Crystal record: MgZnCd3STe4 (Cc)

MgZnCd3STe4 was modelled from Mg2Cd3STe4 (Imm2; itself made from CdTe by substitution) by replacing 50% of the Mg by Zn in an ordered pattern.

How was it computed?
We optimised the atoms and lattice with plane-wave r2SCAN in VASP, keeping the symmetry. We then ran G0W0@PBEsol (VASP) on the result.

Computing times, on virtual CPUs of a shared Intel Xeon server
Method | k-points | One run
r2SCAN (VASP) | 3×3×3 | not given
r2SCAN (GPAW) | 3×3×3 | 50 min on 8 CPUs
GLLB-SC (GPAW) | 3×3×3 | 3.9 min on 4 CPUs
revTPSS (VASP) | 3×3×3 | not given
LC-ωPBE (VASP) | 2×2×2 | not given
HSE06 (VASP) | 2×2×2 | not given
G0W0@PBEsol (VASP) | 2×1×2 | not given
One run is the wall time to compute the 20-atom cell from scratch, at fixed geometry with those k-points, plus any analysis of its bands, orbitals and charges, which differs between methods.

The G0W0@PBEsol gap is rough, as its basis and k-mesh aren't fully converged. Spin-orbit coupling is left out of the properties listed below, though the crystal holds Te. The formation energy's elemental references include the S8 molecule.

Where are the atoms?
{"space_group": "Cc (No. 9)", "abc_angstrom": [7.687, 22.328, 7.686], "angles": [90, 108.84, 90], "sites": [["Zn", "4a", 0.2554, 0.339, 0.4955], ["Mg", "4a", 0.2552, 0.1651, 0.4943], ["S", "4a", 0.3686, 0.2547, 0.3816], ["Cd", "4a", 0.2554, 0.5481, 0.4924], ["Cd", "4a", 0.2567, 0.0507, 0.995], ["Cd", "4a", 0.23, 0.2507, 0.0201], ["Te", "4a", 0.3729, 0.6543, 0.3606], ["Te", "4a", 0.39, 0.156, 0.8769], ["Te", "4a", 0.3705, 0.4396, 0.3786], ["Te", "4a", 0.3703, 0.0574, 0.3801]]}

What is known of its stability?
At 0 K, the machine-learned potential PET-MAD-S 1.6 finds no imaginary vibration in a supercell of 80 atoms.

What does the calculation predict?
Method | Band gap (eV) | Formation energy (eV/atom) | Volume per atom (Å³) | Harmonic-mean electron mass (m_e)
r2SCAN | 1.27 | −0.711 | 31.21 | 0.133
G0W0@PBEsol | 1.49 | n/a | n/a | n/a

In r2SCAN the gap is nearly direct in this ordered cell; the valence edge is mainly Te p; the conduction edge is mainly Cd s and Te s. LC-ωPBE typically makes a semiconductor's gap 4.5 eV too wide. The hybrid LC-ωPBE in the program VASP disagrees on the band gap, giving 6.24 eV. vdW-DF2 typically makes a semiconductor's gap 1.0 eV too narrow. VdW-DF2 in the program VASP disagrees on the band gap, giving 0.60 eV.